Relaxed structures: Ta2Ni

The amount of Ge in Ta2Ni was varied, by putting it in place of one Ni atom in cells of 24 and 12 atoms. In each cell the atoms and the lattice relaxed.

Ta2Ni (I4/mcm), relaxed in r2SCAN+SOC (our DFT code):
{"group": "I4/mcm", "cell": {"a": 6.184, "c": 4.843}, "sites": [["Ni", "4a", 0, 0, 0.25], ["Ta", "8h", 0.1591, 0.3409, 0.5]]}

Ge substituting for Ni in Ta2Ni (I4/mcm), 12.5% Ge, relaxed in r2SCAN (our DFT code):
{"group": "I422", "cell": {"a": 8.776, "c": 9.73}, "sites": [["Ge", "2a", 0, 0, 0], ["Ni", "2b", 0, 0, 0.5], ["Ni", "4c", 0, 0.5, 0], ["Ni", "4d", 0, 0.5, 0.25], ["Ni", "4e", 0, 0, 0.2541], ["Ta", "16k", 0.0915, 0.2548, 0.8725], ["Ta", "16k", 0.0915, 0.2503, 0.3756]]}

Ge substituting for Ni in Ta2Ni (I4/mcm), 12.5% Ge, relaxed in PBEsol (our DFT code):
{"group": "I422", "cell": {"a": 8.738, "c": 9.664}, "sites": [["Ge", "2a", 0, 0, 0], ["Ni", "2b", 0, 0, 0.5], ["Ni", "4c", 0, 0.5, 0], ["Ni", "4d", 0, 0.5, 0.25], ["Ni", "4e", 0, 0, 0.2539], ["Ta", "16k", 0.0918, 0.2504, 0.3755], ["Ta", "16k", 0.0918, 0.2548, 0.8725]]}

Ge substituting for Ni in Ta2Ni (I4/mcm), 12.5% Ge, relaxed in r2SCAN+SOC (our DFT code):
{"group": "I422", "cell": {"a": 8.77, "c": 9.733}, "sites": [["Ge", "2a", 0, 0, 0], ["Ni", "2b", 0, 0, 0.5], ["Ni", "4c", 0, 0.5, 0], ["Ni", "4d", 0, 0.5, 0.25], ["Ni", "4e", 0, 0, 0.2541], ["Ta", "16k", 0.0914, 0.2503, 0.3754], ["Ta", "16k", 0.0916, 0.2547, 0.8727]]}

Ge substituting for Ni in Ta2Ni (I4/mcm), 12.5% Ge, relaxed in HSE06 (our DFT code):
{"group": "I422", "cell": {"a": 8.779, "c": 9.718}, "sites": [["Ge", "2a", 0, 0, 0], ["Ni", "2b", 0, 0, 0.5], ["Ni", "4c", 0, 0.5, 0], ["Ni", "4d", 0, 0.5, 0.25], ["Ni", "4e", 0, 0, 0.2539], ["Ta", "16k", 0.0914, 0.255, 0.8726], ["Ta", "16k", 0.0916, 0.2507, 0.3758]]}

Ge substituting for Ni in Ta2Ni (I4/mcm), 12.5% Ge, relaxed in rev-vdW-DF2 (CP2K):
{"group": "I422", "cell": {"a": 8.78, "c": 9.737}, "sites": [["Ge", "2a", 0, 0, 0], ["Ni", "2b", 0, 0, 0.5], ["Ni", "4c", 0, 0.5, 0], ["Ni", "4d", 0, 0.5, 0.25], ["Ni", "4e", 0, 0, 0.2544], ["Ta", "16k", 0.0918, 0.2502, 0.3754], ["Ta", "16k", 0.0919, 0.2554, 0.8722]]}

Ge substituting for Ni in Ta2Ni (I4/mcm), 25% Ge, relaxed in r2SCAN (our DFT code):
{"group": "P422", "cell": {"a": 6.207, "c": 4.916}, "sites": [["Ge", "1b", 0, 0, 0.5], ["Ni", "1a", 0, 0, 0], ["Ni", "1c", 0.5, 0.5, 0], ["Ni", "1d", 0.5, 0.5, 0.5], ["Ta", "8p", 0.1624, 0.3465, 0.7551]]}

Ge substituting for Ni in Ta2Ni (I4/mcm), 25% Ge, relaxed in PBEsol (our DFT code):
{"group": "P422", "cell": {"a": 6.178, "c": 4.887}, "sites": [["Ge", "1b", 0, 0, 0.5], ["Ni", "1a", 0, 0, 0], ["Ni", "1c", 0.5, 0.5, 0], ["Ni", "1d", 0.5, 0.5, 0.5], ["Ta", "8p", 0.1623, 0.3468, 0.7552]]}

Ge substituting for Ni in Ta2Ni (I4/mcm), 25% Ge, relaxed in r2SCAN+SOC (our DFT code):
{"group": "P422", "cell": {"a": 6.205, "c": 4.915}, "sites": [["Ge", "1b", 0, 0, 0.5], ["Ni", "1a", 0, 0, 0], ["Ni", "1c", 0.5, 0.5, 0], ["Ni", "1d", 0.5, 0.5, 0.5], ["Ta", "8p", 0.1624, 0.3464, 0.7549]]}

Ge substituting for Ni in Ta2Ni (I4/mcm), 25% Ge, relaxed in HSE06 (our DFT code):
{"group": "P422", "cell": {"a": 6.207, "c": 4.914}, "sites": [["Ge", "1b", 0, 0, 0.5], ["Ni", "1a", 0, 0, 0], ["Ni", "1c", 0.5, 0.5, 0], ["Ni", "1d", 0.5, 0.5, 0.5], ["Ta", "8p", 0.1625, 0.347, 0.7554]]}

Ge substituting for Ni in Ta2Ni (I4/mcm), 25% Ge, relaxed in rev-vdW-DF2 (CP2K):
{"group": "P422", "cell": {"a": 6.212, "c": 4.923}, "sites": [["Ge", "1b", 0, 0, 0.5], ["Ni", "1a", 0, 0, 0], ["Ni", "1c", 0.5, 0.5, 0], ["Ni", "1d", 0.5, 0.5, 0.5], ["Ta", "8p", 0.1625, 0.3474, 0.756]]}
